Relaxed structures: V2O5

In V2O5, one V atom in 8 (4-fold site) was replaced by Sc or Se. All runs used one cell of 28 atoms, in which the atoms and the lattice relaxed.

V2O5 (P21/m), relaxed in r2SCAN+D3(BJ)-ATM:
{"group": "P2_1/m", "cell": {"a": 6.272, "b": 3.535, "c": 7.138, "beta": 90.25}, "sites": [["O", "2e", 0.0371, 0.25, 0.2024], ["O", "2e", 0.1462, 0.75, 0.4675], ["O", "2e", 0.2609, 0.25, 0.693], ["O", "2e", 0.3212, 0.75, 0.9898], ["O", "2e", 0.4391, 0.25, 0.3246], ["V", "2e", 0.1953, 0.25, 0.4008], ["V", "2e", 0.2575, 0.75, 0.7782]]}

V2O5 (P21/m), relaxed in HSE06+D3(BJ):
{"group": "P2_1/m", "cell": {"a": 6.244, "b": 3.511, "c": 7.105, "beta": 90.28}, "sites": [["O", "2e", 0.0384, 0.25, 0.2034], ["O", "2e", 0.1483, 0.75, 0.4677], ["O", "2e", 0.2616, 0.25, 0.6923], ["O", "2e", 0.3191, 0.75, 0.9865], ["O", "2e", 0.4372, 0.25, 0.3236], ["V", "2e", 0.1965, 0.25, 0.4005], ["V", "2e", 0.2554, 0.75, 0.7769]]}

Sc substituting for V (4-fold site) in V2O5 (P21/m), 1 in 8, spin-polarized, relaxed in r2SCAN+D3(BJ):
28
Lattice="0.0013 -7.1599 -0.0031 6.269 -3.5811 0.0822 0.0834 3.583 7.1798" pbc="T T T"
O 6.24 -8.053 1.338
V 4.475 -8.058 1.492
V 4.718 -4.48 1.489
O 0.316 -0.899 1.469
O 4.711 -6.287 2.136
O 4.709 -2.675 2.137
O 3.119 -4.472 2.278
O 2.801 -0.9 2.453
Sc 1.222 -4.477 2.907
V 1.209 -0.899 2.94
O 0.905 -2.593 3.44
O 0.906 0.797 3.439
O 5.43 -8.061 3.932
O 5.386 -4.48 3.916
V 5.166 -6.267 4.431
V 5.166 -2.695 4.434
O 3.588 -6.275 4.901
O 3.588 -2.686 4.905
O 1.704 -4.478 5.126
O 1.704 -0.898 5.083
V 1.724 -2.668 5.648
V 1.724 0.89 5.649
O 6.082 -6.245 5.853
O 6.083 -2.718 5.854
O 4.479 -0.899 7.14
O 4.077 -4.475 7.186
O 2.047 -2.599 7.175
O 2.049 0.821 7.175

Sc substituting for V (4-fold site) in V2O5 (P21/m), 1 in 8, spin-polarized, relaxed in rVV10:
28
Lattice="-0.0001 -7.2361 -0.0005 6.3703 -3.618 0.0687 0.0681 3.6185 7.216" pbc="T T T"
O 1.984 -6.272 0.035
O 1.984 -2.778 0.035
O 6.38 -8.142 1.309
V 4.614 -8.145 1.479
V 4.79 -4.526 1.489
O 0.302 -0.908 1.461
O 4.774 -6.345 2.158
O 4.773 -2.707 2.158
O 3.143 -4.527 2.258
O 2.862 -0.907 2.421
Sc 1.238 -4.526 2.911
V 1.267 -0.908 2.924
O 0.934 -2.61 3.437
O 0.933 0.794 3.437
O 5.507 -8.144 3.931
O 5.406 -4.526 3.949
V 5.199 -6.334 4.429
V 5.199 -2.719 4.429
O 3.622 -6.361 4.947
O 3.622 -2.692 4.947
O 1.719 -0.908 5.13
O 1.728 -4.526 5.154
V 1.713 -2.706 5.703
V 1.713 0.894 5.703
O 6.168 -6.319 5.867
O 6.168 -2.734 5.867
O 4.532 -0.907 7.148
O 4.17 -4.526 7.192

Sc substituting for V (4-fold site) in V2O5 (P21/m), 1 in 8, spin-polarized, relaxed in r2SCAN+D3(BJ)-ATM:
28
Lattice="0.0005 -7.1587 -0.0034 6.2697 -3.5798 0.0904 0.0924 3.5826 7.2514" pbc="T T T"
O 6.244 -8.052 1.382
V 4.474 -8.056 1.526
V 4.719 -4.478 1.522
O 0.32 -0.898 1.505
O 4.715 -6.286 2.168
O 4.715 -2.671 2.169
O 3.116 -4.473 2.299
O 2.802 -0.899 2.487
Sc 1.225 -4.476 2.948
V 1.209 -0.898 2.975
O 0.907 -2.592 3.478
O 0.907 0.796 3.478
O 5.434 -8.059 3.98
O 5.388 -4.479 3.96
V 5.175 -6.266 4.482
V 5.174 -2.694 4.483
O 3.594 -6.274 4.95
O 3.594 -2.686 4.953
O 1.71 -0.897 5.127
O 1.709 -4.477 5.164
V 1.733 -2.666 5.69
V 1.733 0.891 5.691
O 6.088 -6.242 5.902
O 6.088 -2.717 5.903
O 2.051 -2.605 7.218
O 4.503 -0.898 7.241
O 2.052 0.827 7.219
O 4.092 -4.473 7.288

Se substituting for V (4-fold site) in V2O5 (P21/m), 1 in 8, spin-polarized, relaxed in r2SCAN+D3(BJ) (doubtful):
28
Lattice="0 -7.0889 0 6.2913 -3.5444 -0.0379 -0.0511 3.5444 7.1676" pbc="T T T"
O 4.308 -4.431 0.04
O 4.262 -7.975 0.065
O 0.225 -4.431 1.372
O 0.214 -0.886 1.454
V 4.608 -7.975 1.585
V 4.663 -4.431 1.558
O 4.643 -6.205 2.17
O 2.736 -4.431 2.242
O 4.643 -2.657 2.17
O 2.752 -0.886 2.281
Se 1.202 -4.431 2.759
V 1.222 -0.886 2.856
O 0.918 -2.657 3.345
O 0.918 0.884 3.345
O 5.252 -7.975 3.788
O 5.349 -4.431 3.761
V 5.015 -6.197 4.267
V 5.015 -2.665 4.267
O 3.489 -6.173 4.831
O 3.489 -2.688 4.831
O 1.611 -0.886 4.909
O 1.64 -4.431 5.191
V 1.598 -2.651 5.598
V 1.598 0.879 5.598
O 6.022 -6.184 5.658
O 6.022 -2.677 5.658
O 1.974 -2.546 7.108
O 1.974 0.773 7.108

Se substituting for V (4-fold site) in V2O5 (P21/m), 1 in 8, spin-polarized, relaxed in rVV10:
28
Lattice="0 -7.1792 0 6.389 -3.5896 -0.0367 -0.0501 3.5896 7.2445" pbc="T T T"
O 4.324 -8.077 0.038
O 4.393 -4.487 0.011
O 0.219 -4.487 1.336
O 0.23 -0.897 1.457
V 4.693 -8.077 1.577
V 4.758 -4.487 1.552
O 4.715 -6.282 2.177
O 2.79 -4.487 2.216
O 4.715 -2.692 2.177
O 2.803 -0.897 2.294
Se 1.235 -4.487 2.764
V 1.257 -0.897 2.878
O 0.917 -2.654 3.401
O 0.917 0.859 3.401
O 5.34 -8.077 3.828
O 5.395 -4.487 3.821
V 5.089 -6.276 4.332
V 5.089 -2.698 4.332
O 3.543 -6.265 4.905
O 3.543 -2.709 4.905
O 1.645 -0.897 4.997
O 1.673 -4.487 5.244
O 6.113 -6.269 5.742
V 1.618 -2.686 5.679
O 6.113 -2.705 5.742
V 1.618 0.891 5.679
O 1.999 -2.598 7.213
O 1.999 0.803 7.213

Se substituting for V (4-fold site) in V2O5 (P21/m), 1 in 8, spin-polarized, relaxed in r2SCAN+D3(BJ)-ATM:
28
Lattice="0 -7.0887 0 6.297 -3.5443 -0.0344 -0.0469 3.5443 7.224" pbc="T T T"
O 4.27 -7.975 0.093
O 4.322 -4.43 0.068
O 0.226 -4.43 1.398
O 0.216 -0.886 1.484
V 4.614 -7.975 1.615
V 4.67 -4.43 1.589
O 4.649 -6.204 2.201
O 4.649 -2.657 2.201
O 2.736 -4.43 2.254
O 2.756 -0.886 2.306
Se 1.206 -4.43 2.783
V 1.226 -0.886 2.884
O 0.922 -2.656 3.374
O 0.922 0.884 3.374
O 5.259 -7.975 3.819
O 5.353 -4.43 3.793
V 5.022 -6.197 4.301
V 5.022 -2.664 4.301
O 3.496 -6.174 4.867
O 3.496 -2.687 4.867
O 1.614 -0.886 4.938
O 1.645 -4.43 5.225
V 1.602 -2.65 5.629
V 1.602 0.878 5.629
O 6.03 -6.184 5.69
O 6.03 -2.677 5.69
O 1.973 -2.541 7.141
O 1.973 0.768 7.141

Se substituting for V (4-fold site) in V2O5 (P21/m), 1 in 8, spin-polarized, relaxed in HSE06+D3(BJ):
28
Lattice="0 -7.0296 0 6.2663 -3.5148 -0.0243 -0.0352 3.5148 7.2157" pbc="T T T"
O 4.269 -7.908 0.127
O 4.318 -4.394 0.108
O 0.236 -4.394 1.413
O 0.224 -0.879 1.504
V 4.607 -7.908 1.628
V 4.632 -4.394 1.614
O 4.63 -6.154 2.213
O 4.63 -2.633 2.213
O 2.724 -4.394 2.252
O 2.736 -0.879 2.294
Se 1.202 -4.394 2.788
V 1.228 -0.879 2.87
O 0.945 -2.647 3.364
O 0.945 0.889 3.364
O 5.239 -7.908 3.819
O 5.324 -4.394 3.801
V 4.999 -6.146 4.308
V 4.999 -2.641 4.308
O 3.497 -6.129 4.875
O 3.497 -2.658 4.875
O 1.609 -0.879 4.92
O 1.652 -4.394 5.221
V 1.594 -2.628 5.615
V 1.594 0.871 5.615
O 5.998 -6.137 5.679
O 5.998 -2.65 5.679
O 1.955 -2.51 7.106
O 1.955 0.753 7.106
